Orthorhombic MgHg3STe3 from first principles

This crystal was derived from BeHg3STe3 (Pmm2; itself made from HgTe by substitution) by replacing Be by Mg.

Method
VASP relaxed the cell in r2SCAN, with PBE PAW potentials (Mg, S, Te, Hg), a 450 eV cutoff, Gaussian smearing of 0.1 eV. That geometry also served for the hybrid HSE06 (VASP). A copy was also relaxed with PBEsol (VASP) and the machine-learned potential PET-OMAD-S.

Computing times, on virtual CPUs of a shared Intel Xeon server
Method | k-points | One run
r2SCAN (VASP) | 9×4×6 | 4 min on 6 CPUs
PBEsol (VASP) | 9×4×6 | 2.8 min on 2 CPUs
HSE06 (VASP) | 8×4×6 | 27 min on 16 CPUs
HSEsol (VASP) | 5×2×3 | 3.1 min on 16 CPUs
PET-OMAD-S | n/a | under 1 s on 1 CPU
One run is the wall time to compute the 8-atom cell from scratch, at fixed geometry with those k-points, plus any analysis of its bands, orbitals and charges, which differs between methods. HSE06 (VASP) takes its exact exchange from every second k-point along each axis.

Spin-orbit coupling is left out of the properties listed below, though the crystal holds Hg and Te. The formation energy's elemental references include the S8 molecule. Optical values are for the mean permittivity over polarisations, from direct transitions, broadened by 0.1 eV or more, and lack excitons, local fields and phonons. They have a k-mesh of their own (14×6×10), which can leave them a few per cent off. The onset of absorption is not the band gap. In tests on known crystals, it was typically 23% too low in PBEsol and 8% too low in r2SCAN.

Structure
The crystal is orthorhombic (Pmm2). Its primitive cell in POSCAR format:
MgHg3STe3
1.0
4.4951 0 0
0 9.0187 0
0 0 6.3285
Mg S Te Hg
1 1 3 3
Direct
0 0 0.9392
0.5 0 0.7649
0 0.2288 0.2438
0.5 0.5 0.753
0 0.7712 0.2438
0.5 0.2345 0.5132
0 0.5 0.0287
0.5 0.7655 0.5132

Stability
At 0 K, PET-OMAD-S finds no imaginary vibration in a supercell of 32 atoms.

Properties
Property | r2SCAN | HSE06 | PBEsol | PET-OMAD-S
Band gap (eV) | 0.09 | 0.49 | 0.00 | n/a
Formation energy (eV/atom) | −0.452 | n/a | −0.365 | −0.363
Volume per atom (Å³) | 32.07 | n/a | 31.36 | 31.33
Onset of strong absorption (10 per μm), in eV | 1.77 | n/a | n/a | n/a
Reflectance at 589 nm (%) | 35.2 | n/a | 36.6 | n/a
Refractive index at 589 nm | 3.62 | n/a | 3.47 | n/a